Crystal record: Cs2AgAuI3Cl3 (Fmm2)

Cs2AgAuI3Cl3 was built from Cs2Au2I3Cl3 (Fmm2; itself made from CsAuI3 by substitution) by replacing 50% of the Au by Ag in an ordered pattern.

How was it computed?
Structure relaxed by PBE in the program VASP. Also run on that structure: the hybrid HSE06 (VASP). Relaxed separately: the machine-learned potential MACE-MPA-0+D3(BJ).

Computing times, on virtual CPUs of a shared server
Method | k-points | One run
PBE (VASP) | 4×4×4 | 3.2 min on 2 CPUs
SCAN (VASP) | 4×4×4 | 8.3 min on 2 CPUs
HSE06 (VASP) | 2×2×2 | 9.3 min on 2 CPUs
MACE-MPA-0+D3(BJ) | n/a | under 1 s on 1 CPU
One run is the wall time to compute the 10-atom cell from scratch, at fixed geometry with those k-points, plus any analysis of its bands, orbitals and charges, which differs between methods.

A machine-learned potential finds that this structure, once disturbed, distorts and gains at least 8 meV per atom. Spin-orbit coupling is left out of the properties listed below, though the crystal holds I. The formation energy's elemental references include the I2 molecule. In PBE, the conduction edge lies off the points of symmetry and was only roughly located, which at times puts the electron mass 10% or more off.

Where are the atoms?
{"space_group": "Fmm2 (No. 42)", "abc_angstrom": [11.23, 12.551, 11.231], "angles": [90, 90, 90], "sites": [["Cl", "4a", 0, 0, 0.7728], ["Cl", "8d", 0.2919, 0, 0.4875], ["I", "4a", 0, 0, 0.2251], ["I", "8c", 0, 0.2883, 0.0065], ["Cs", "8b", 0.25, 0.25, 0.2588], ["Ag", "4a", 0, 0, 0.5093], ["Au", "4a", 0, 0, 0.9872]]}

What does the calculation predict?
Property | PBE | HSE06 | MACE-MPA-0+D3(BJ)
Band gap (eV) | 0.95 | 1.58 | n/a
Formation energy (eV/atom) | −0.972 | n/a | −1.112
Volume per atom (Å³) | 39.58 | n/a | 35.71
Harmonic-mean electron mass (m_e) | 0.564 | n/a | n/a

In PBE the gap is nearly direct; the conduction edge is mainly Au d, Cl p and I p. In GPAW, PBE gives a band gap of 0.81 eV.

What is known of its stability?
At 0 K, MACE-MPA-0+D3(BJ) finds it unstable, with imaginary vibration at the zone centre (down to 26i cm⁻¹).